Relaxed structures: Zr3Pd4In2

Hydrostatic pressure was applied to Zr3Pd4In2. The atoms and the lattice relaxed at each pressure.

Zr3Pd4In2 (P-3m1), relaxed in r2SCAN:
{"group": "P-3m1", "cell": {"a": 4.652, "c": 8.814}, "sites": [["In", "2d", "1/3", "2/3", 0.7756], ["Pd", "2c", 0, 0, 0.3403], ["Pd", "2d", "1/3", "2/3", 0.0859], ["Zr", "1a", 0, 0, 0], ["Zr", "2d", "1/3", "2/3", 0.4171]]}

Zr3Pd4In2 (P-3m1), relaxed in PBEsol:
{"group": "P-3m1", "cell": {"a": 4.612, "c": 8.745}, "sites": [["In", "2d", "1/3", "2/3", 0.7761], ["Pd", "2c", 0, 0, 0.3402], ["Pd", "2d", "1/3", "2/3", 0.0874], ["Zr", "1a", 0, 0, 0], ["Zr", "2d", "1/3", "2/3", 0.4191]]}

Zr3Pd4In2 (P-3m1), relaxed in HISS:
{"group": "P-3m1", "cell": {"a": 4.647, "c": 8.775}, "sites": [["In", "2d", "1/3", "2/3", 0.7747], ["Pd", "2c", 0, 0, 0.3401], ["Pd", "2d", "1/3", "2/3", 0.0857], ["Zr", "1a", 0, 0, 0], ["Zr", "2d", "1/3", "2/3", 0.4152]]}

Zr3Pd4In2 (P-3m1), relaxed in HSE06:
{"group": "P-3m1", "cell": {"a": 4.647, "c": 8.809}, "sites": [["In", "2d", "1/3", "2/3", 0.7751], ["Pd", "2c", 0, 0, 0.3406], ["Pd", "2d", "1/3", "2/3", 0.0852], ["Zr", "1a", 0, 0, 0], ["Zr", "2d", "1/3", "2/3", 0.4163]]}

Zr3Pd4In2 (P-3m1), at 3 GPa, relaxed in r2SCAN:
{"group": "P-3m1", "cell": {"a": 4.619, "c": 8.751}, "sites": [["In", "2d", "1/3", "2/3", 0.7761], ["Pd", "2c", 0, 0, 0.3397], ["Pd", "2d", "1/3", "2/3", 0.0875], ["Zr", "1a", 0, 0, 0], ["Zr", "2d", "1/3", "2/3", 0.4183]]}

Zr3Pd4In2 (P-3m1), at 3 GPa, relaxed in PBEsol:
{"group": "P-3m1", "cell": {"a": 4.58, "c": 8.688}, "sites": [["In", "2d", "1/3", "2/3", 0.7766], ["Pd", "2c", 0, 0, 0.3396], ["Pd", "2d", "1/3", "2/3", 0.089], ["Zr", "1a", 0, 0, 0], ["Zr", "2d", "1/3", "2/3", 0.4204]]}

Zr3Pd4In2 (P-3m1), at 3 GPa, relaxed in HISS:
{"group": "P-3m1", "cell": {"a": 4.614, "c": 8.718}, "sites": [["In", "2d", "1/3", "2/3", 0.7753], ["Pd", "2c", 0, 0, 0.3396], ["Pd", "2d", "1/3", "2/3", 0.0873], ["Zr", "1a", 0, 0, 0], ["Zr", "2d", "1/3", "2/3", 0.4164]]}

Zr3Pd4In2 (P-3m1), at 3 GPa, relaxed in HSE06:
{"group": "P-3m1", "cell": {"a": 4.614, "c": 8.748}, "sites": [["In", "2d", "1/3", "2/3", 0.7756], ["Pd", "2c", 0, 0, 0.3401], ["Pd", "2d", "1/3", "2/3", 0.0869], ["Zr", "1a", 0, 0, 0], ["Zr", "2d", "1/3", "2/3", 0.4176]]}

Zr3Pd4In2 (P-3m1), at 6 GPa, relaxed in r2SCAN:
{"group": "P-3m1", "cell": {"a": 4.588, "c": 8.698}, "sites": [["In", "2d", "1/3", "2/3", 0.7766], ["Pd", "2c", 0, 0, 0.3391], ["Pd", "2d", "1/3", "2/3", 0.0891], ["Zr", "1a", 0, 0, 0], ["Zr", "2d", "1/3", "2/3", 0.4196]]}

Zr3Pd4In2 (P-3m1), at 6 GPa, relaxed in PBEsol:
{"group": "P-3m1", "cell": {"a": 4.551, "c": 8.636}, "sites": [["In", "2d", "1/3", "2/3", 0.777], ["Pd", "2c", 0, 0, 0.3391], ["Pd", "2d", "1/3", "2/3", 0.0904], ["Zr", "1a", 0, 0, 0], ["Zr", "2d", "1/3", "2/3", 0.4217]]}

Zr3Pd4In2 (P-3m1), at 6 GPa, relaxed in HISS:
{"group": "P-3m1", "cell": {"a": 4.584, "c": 8.668}, "sites": [["In", "2d", "1/3", "2/3", 0.7758], ["Pd", "2c", 0, 0, 0.3391], ["Pd", "2d", "1/3", "2/3", 0.0887], ["Zr", "1a", 0, 0, 0], ["Zr", "2d", "1/3", "2/3", 0.4177]]}

Zr3Pd4In2 (P-3m1), at 6 GPa, relaxed in HSE06:
{"group": "P-3m1", "cell": {"a": 4.582, "c": 8.695}, "sites": [["In", "2d", "1/3", "2/3", 0.7761], ["Pd", "2c", 0, 0, 0.3395], ["Pd", "2d", "1/3", "2/3", 0.0885], ["Zr", "1a", 0, 0, 0], ["Zr", "2d", "1/3", "2/3", 0.4189]]}

Zr3Pd4In2 (P-3m1), at 9 GPa, relaxed in r2SCAN:
{"group": "P-3m1", "cell": {"a": 4.56, "c": 8.649}, "sites": [["In", "2d", "1/3", "2/3", 0.7771], ["Pd", "2c", 0, 0, 0.3387], ["Pd", "2d", "1/3", "2/3", 0.0905], ["Zr", "1a", 0, 0, 0], ["Zr", "2d", "1/3", "2/3", 0.4208]]}

Zr3Pd4In2 (P-3m1), at 9 GPa, relaxed in PBEsol:
{"group": "P-3m1", "cell": {"a": 4.524, "c": 8.588}, "sites": [["In", "2d", "1/3", "2/3", 0.7774], ["Pd", "2c", 0, 0, 0.3386], ["Pd", "2d", "1/3", "2/3", 0.0917], ["Zr", "1a", 0, 0, 0], ["Zr", "2d", "1/3", "2/3", 0.4229]]}

Zr3Pd4In2 (P-3m1), at 9 GPa, relaxed in HISS:
{"group": "P-3m1", "cell": {"a": 4.555, "c": 8.622}, "sites": [["In", "2d", "1/3", "2/3", 0.7763], ["Pd", "2c", 0, 0, 0.3387], ["Pd", "2d", "1/3", "2/3", 0.0901], ["Zr", "1a", 0, 0, 0], ["Zr", "2d", "1/3", "2/3", 0.4189]]}

Zr3Pd4In2 (P-3m1), at 9 GPa, relaxed in HSE06:
{"group": "P-3m1", "cell": {"a": 4.554, "c": 8.647}, "sites": [["In", "2d", "1/3", "2/3", 0.7766], ["Pd", "2c", 0, 0, 0.339], ["Pd", "2d", "1/3", "2/3", 0.09], ["Zr", "1a", 0, 0, 0], ["Zr", "2d", "1/3", "2/3", 0.4201]]}
